Trigonal MgCo2Zn3Sn2 from first principles

MgCo2Zn3Sn2 was built from MgRh2Zn3Si2 (P3m1) by replacing Rh by Co, then replacing Si by Sn.

How was it computed?
r2SCAN: meta-GGA DFT (VASP), gave the structure
PBEsol: plane-wave DFT (GPAW), relaxed for itself
MACE-MPA-0: machine-learned potential, relaxed for itself

Computing times, on virtual CPUs of a shared Intel Xeon server
Method | k-points | One run
r2SCAN (VASP) | 11×11×5 | not given
r2SCAN (GPAW) | 11×11×5 | 4.7 min on 8 CPUs
PBEsol (GPAW) | 11×11×5 | 1.9 min on 6 CPUs
TM (VASP) | 11×11×5 | not given
SCAN (VASP) | 11×11×5 | not given
MACE-MPA-0 | n/a | under 1 s on 1 CPU
One run is the wall time to compute the 8-atom cell from scratch, at fixed geometry with those k-points, plus any analysis of its bands, orbitals and charges, which differs between methods.

A machine-learned potential finds that this structure, once disturbed, distorts and gains at least 32 meV per atom. The properties listed below are for a state with no moment on Co. The density of states is a broadened average over interpolated bands, and can be 20% or more from the value at the Fermi level itself.

Where are the atoms?
The crystal is trigonal, P3m1 (No. 156), with a = 4.271 Å, c = 8.140 Å. Its sites are Mg 1a (0, 0, 0.007); Sn 1c (2/3, 1/3, 0.318), 1c (2/3, 1/3, 0.813); Zn 1a (0, 0, 0.637), 1b (1/3, 2/3, 0.149), 1b (1/3, 2/3, 0.512); Co 1a (0, 0, 0.333), 1b (1/3, 2/3, 0.826).

What does the calculation predict?
Formation energy (eV/atom): r2SCAN gives 0.029, PBEsol gives −0.071, MACE-MPA-0 gives −0.044
Volume per atom (Å³): r2SCAN gives 16.07, PBEsol gives 15.85, MACE-MPA-0 gives 16.20
Bulk modulus (GPa): MACE-MPA-0 gives 100
Density of states within 0.4 eV of E_F (states/eV per atom): r2SCAN gives 0.46, PBEsol gives 0.49

It has no band gap in r2SCAN, and the states at the Fermi level are mainly Co d.

What is known of its stability?
At 0 K, MACE-MPA-0 finds no imaginary vibration in a supercell of 32 atoms. In r2SCAN it is unstable against its elements.